Computed properties of SrCa2Cu (P4mm)

This crystal was modelled from SrCa2Au (P4mm) by replacing Au by Cu.

The geometry is from r2SCAN (our DFT code, 500 eV cutoff) under symmetry constraints. Values from PBEsol (our DFT code) follow a separate relaxation.

Computing times, on virtual CPUs of a shared AMD EPYC server
Method | k-points | One run
r2SCAN (our DFT code) | 10×10×4 | 64 s on 1 CPU
PBEsol (our DFT code) | 10×10×4 | 33 s on 1 CPU
r2SCAN+SOC (our DFT code) | 10×10×4 | 2 min on 1 CPU
TM (VASP) | 10×10×4 | not given
HSE06 (our DFT code) | 8×8×3 | 66 s on 2 CPUs
HSEsol (our DFT code) | 8×8×3 | 71 s on 2 CPUs
One run is the wall time to compute the 4-atom cell from scratch, at fixed geometry with those k-points, plus any analysis of its bands, orbitals and charges, which differs between methods.

The plasma energy is the unscreened one, from the bands' slopes on the Fermi surface, which was sampled on a fine grid of its own, and not on the k-mesh. It is not the plasmon's energy, which is shifted by transitions between bands. Among metals that have been measured, Drude fits to optical data mostly come within 10% of such values for simple and noble metals. They are up to about 40% lower for transition metals and their compounds, and lower still for strongly correlated ones. The mean over directions is a root mean square. The resistivity is only the part that phonons cause in a perfect, ordered crystal, by the Boltzmann equation with harmonic phonons and no thermal expansion. In tests, half of 74 compounds measured 1.1 to 2 times r2SCAN's value, or 1.2 to 2.1 times PBEsol's, in part from their defects. A quarter measured more, carbides often several times as much, and a few about a third less than was computed. The mean over directions is the inverse of the mean conductivity, and is near a polycrystal's value.

The crystal is tetragonal (P4mm). Its primitive cell in POSCAR format:
SrCa2Cu
1.0
3.7603 0 0
0 3.7603 0
0 0 9.7209
Ca Sr Cu
2 1 1
Direct
0 0 0.3649
0.5 0.5 0.6703
0 0 0.0048
0.5 0.5 0.2014

Property | Method and value
Formation energy (eV/atom) | r2SCAN gives 0.033, PBEsol gives 0.028
Volume per atom (Å³) | r2SCAN gives 34.36, PBEsol gives 32.52
Resistivity from phonons at 300 K (mean over directions), in μΩ cm | r2SCAN gives 21.2, PBEsol gives 20.9
Drude plasma energy (mean over directions), in eV | r2SCAN gives 3.62, PBEsol gives 3.49

It has no band gap in r2SCAN. It has none in HSE06 or HSEsol either.

At 0 K, r2SCAN finds no imaginary vibration in a supercell of 128 atoms. In r2SCAN it is unstable against its elements.